Orthorhombic Ti3NbSi8 from first principles

This crystal was built from Ti3VSi8 (C222; itself made from TiSi2 by substitution) by replacing V by Nb.

We optimised the atoms and lattice with plane-wave PBEsol in GPAW, keeping the symmetry. For comparison we relaxed it with the machine-learned potential SevenNet-l3i5 and optB86b-vdW (VASP).

Computing times, on virtual CPUs of a shared server
Method | k-points | One run
PBEsol (GPAW) | 6×6×7 | 2.8 min on 4 CPUs
optB86b-vdW (VASP) | 6×6×7 | not given
SCAN (VASP) | 6×6×7 | not given
SevenNet-l3i5 | n/a | 1 s on 1 CPU
One run is the wall time to compute the 12-atom cell from scratch, at fixed geometry with those k-points, plus any analysis of its bands, orbitals and charges, which differs between methods.

The density of states is a broadened average over interpolated bands, and can be 20% or more from the value at the Fermi level itself.

data_Ti3NbSi8
_symmetry_space_group_name_H-M 'C222'
_symmetry_Int_Tables_number 21
_cell_length_a 8.217
_cell_length_b 8.542
_cell_length_c 4.78
_cell_angle_alpha 90
_cell_angle_beta 90
_cell_angle_gamma 90
loop_
_atom_site_label
_atom_site_fract_x
_atom_site_fract_y
_atom_site_fract_z
Si1 0.0894 0.7484 0.2457
Si2 0.165 0 0
Si3 0.3384 0 0.5
Ti1 0.25 0.25 0.2522
Ti2 0 0.5 0
Nb1 0 0 0.5

Method | Formation energy (eV/atom) | Volume per atom (Å³) | Bulk modulus (GPa) | Density of states within 0.4 eV of E_F (states/eV per atom)
PBEsol | −0.667 | 13.98 | n/a | 0.29
SevenNet-l3i5 | −0.576 | 14.35 | 162 | n/a
optB86b-vdW | −0.566 | 14.23 | n/a | 0.29

It has no band gap in PBEsol, and the states at the Fermi level are mainly Ti d.

At 0 K, SevenNet-l3i5 finds no imaginary vibration in a supercell of 24 atoms.